Crystal record: Cs12O2Br5Cl3 (R32)

Cs12O2Br5Cl3 was derived from Cs6OCl4 (R-3c) by replacing 62.5% of the Cl by Br in an ordered pattern.

The geometry is from PBEsol (our DFT code, 420 eV cutoff) under symmetry constraints. Single-point runs followed with the hybrid HSE06@PBE (GPAW). Values from the machine-learned potential SevenNet-0 follow a separate relaxation.

Computing times, on virtual CPUs of a shared Intel Xeon (Granite Rapids) server
Method | k-points | One run
PBEsol (our DFT code) | 3×3×3 | 2.8 min on 2 CPUs
r2SCAN (our DFT code) | 3×3×3 | 60 s on 2 CPUs
HSE06@PBE (GPAW) | 2×2×2 | not given
SevenNet-0 | n/a | under 1 s on 1 CPU
One run is the wall time to compute the 22-atom cell from scratch, at fixed geometry with those k-points, plus any analysis of its bands, orbitals and charges, which differs between methods.

The formation energy's elemental references include the Br2 molecule.

data_Cs12O2Br5Cl3
_symmetry_space_group_name_H-M 'R32'
_symmetry_Int_Tables_number 155
_cell_length_a 13.326
_cell_length_b 13.326
_cell_length_c 17.135
_cell_angle_alpha 90
_cell_angle_beta 90
_cell_angle_gamma 120
loop_
_atom_site_label
_atom_site_fract_x
_atom_site_fract_y
_atom_site_fract_z
O1 0 0 0.2503
Br1 0 0 0
Br2 0 0 0.5
Br3 0 0.621 0
Cl1 0 0.3887 0.5
Cs1 0.1522 0.1881 0.1535
Cs2 0.1876 0.0306 0.3439

Cs has 3 Br at 3.50 to 3.85, 2 Cl at 3.53 to 3.95 and 1 O at 2.82 to 2.84 Å.

At 0 K, PBEsol finds no imaginary vibration at the zone centre. Its PBEsol energy of mixing from Cs6OCl4 and Cs6OBr4 in the R-3c structure is +5 meV/atom.

Property | PBEsol | HSE06@PBE | SevenNet-0
Band gap (eV) | 2.15 | 3.59 | n/a
Formation energy (eV/atom) | −1.727 | n/a | −1.697
Volume per atom (Å³) | 39.93 | n/a | 43.98
Bulk modulus (GPa) | 11 | n/a | 10
Harmonic-mean electron mass (m_e) | 0.369 | n/a | n/a
Shear modulus (GPa) | 7 | n/a | 5

In PBEsol the gap is direct; the valence edge is mainly O p.